Relaxed structures: Hg3Sb2I2

In Hg3Sb2I2, every Sb atom was replaced by As or Bi. Each began in the structure of Hg3Sb2I2, and the atoms and the lattice relaxed within its symmetry.

Hg3Sb2I2 (started in P-1), relaxed in rVV10 (our DFT code) (doubtful: it relaxed to a cell whose proportions differ from the given one's by over 8%):
{"group": "C2/m", "cell": {"a": 13.338, "b": 4.398, "c": 9.097, "beta": 102.15}, "sites": [["Hg", "2a", 0, 0, 0], ["Hg", "4i", 0.1737, 0.5, 0.6673], ["I", "4i", 0.1187, 0.5, 0.3504], ["Sb", "4i", 0.1733, 0.5, 0.9706]]}

Hg3Sb2I2 (P-1), relaxed in vdW-DF3-opt2 (Quantum ESPRESSO):
{"group": "P-1", "cell": {"a": 4.352, "b": 6.943, "c": 8.974, "alpha": 78.99, "beta": 89.97, "gamma": 71.76}, "sites": [["Hg", "1a", 0, 0, 0], ["Hg", "2i", 0.326, 0.347, 0.3306], ["I", "2i", 0.3792, 0.2408, 0.647], ["Sb", "2i", 0.3264, 0.3465, 0.027]]}

Hg3As2I2 (started in P-1), relaxed in rVV10 (our DFT code) (doubtful: it relaxed to a cell whose proportions differ from the given one's by over 8%):
{"group": "C2/m", "cell": {"a": 13.123, "b": 4.045, "c": 8.777, "beta": 100.67}, "sites": [["As", "4i", 0.1856, 0.5, 0.9787], ["Hg", "2a", 0, 0, 0], ["Hg", "4i", 0.1705, 0.5, 0.6804], ["I", "4i", 0.1152, 0.5, 0.3575]]}

Hg3Bi2I2 (started in P-1), relaxed in rVV10 (our DFT code) (doubtful: it relaxed to a cell whose proportions differ from the given one's by over 8%):
{"group": "C2/m", "cell": {"a": 13.674, "b": 4.515, "c": 9.267, "beta": 105.54}, "sites": [["Bi", "4i", 0.1684, 0.5, 0.9609], ["Hg", "2a", 0, 0, 0], ["Hg", "4i", 0.1785, 0.5, 0.6582], ["I", "4i", 0.1204, 0.5, 0.3383]]}

Hg3Bi2I2 (P-1), relaxed in vdW-DF3-opt2 (Quantum ESPRESSO):
{"group": "P-1", "cell": {"a": 4.463, "b": 7.146, "c": 9.131, "alpha": 75.79, "beta": 89.97, "gamma": 71.86}, "sites": [["Bi", "2i", 0.3305, 0.3381, 0.0357], ["Hg", "1a", 0, 0, 0], ["Hg", "2i", 0.3222, 0.3548, 0.3398], ["I", "2i", 0.3778, 0.2434, 0.6589]]}

Hg3As2I2 (P-1), held on the lattice of Hg3Sb2I2, relaxed in r2SCAN+D3(BJ) (our DFT code):
{"group": "P-1", "cell": {"a": 4.349, "b": 6.874, "c": 8.965, "alpha": 100.48, "beta": 90.01, "gamma": 108.37}, "sites": [["As", "2i", 0.3127, 0.6188, 0.0251], ["Hg", "1a", 0, 0, 0], ["Hg", "2i", 0.3211, 0.6371, 0.3114], ["I", "2i", 0.3771, 0.7559, 0.6242]]}

Hg3As2I2 (P-1), held on the lattice of Hg3Sb2I2, relaxed in rVV10 (our DFT code) (doubtful: it relaxed to a cell whose proportions differ from the given one's by over 8%):
{"group": "P-1", "cell": {"a": 4.399, "b": 7.019, "c": 9.097, "alpha": 78.5, "beta": 89.99, "gamma": 71.8}, "sites": [["As", "2i", 0.3127, 0.3786, 0.0264], ["Hg", "1a", 0, 0, 0], ["Hg", "2i", 0.3211, 0.3608, 0.316], ["I", "2i", 0.3794, 0.2399, 0.6331]]}

Hg3As2I2 (P-1), held on the lattice of Hg3Sb2I2, relaxed in HSE06+D3(BJ) (our DFT code):
{"group": "P-1", "cell": {"a": 4.271, "b": 6.738, "c": 8.847, "alpha": 79.81, "beta": 90.0, "gamma": 71.58}, "sites": [["As", "2i", 0.3131, 0.3781, 0.0236], ["Hg", "1a", 0, 0, 0], ["Hg", "2i", 0.3224, 0.3583, 0.3128], ["I", "2i", 0.3779, 0.2427, 0.6271]]}
